Relaxed structures: NaSbO3

In NaSbO3, every Na atom was replaced by K, Ag or Tl. Each began in the structure of NaSbO3, and the atoms and the lattice relaxed within its symmetry.

TlSbO3 (R-3), relaxed in PBEsol (VASP):
{"group": "R-3", "cell": {"a": 5.356, "c": 21.454}, "sites": [["O", "18f", 0.0001, 0.3819, 0.4477], ["Sb", "6c", 0, 0, 0.1666], ["Tl", "6c", 0, 0, 0.3783]]}
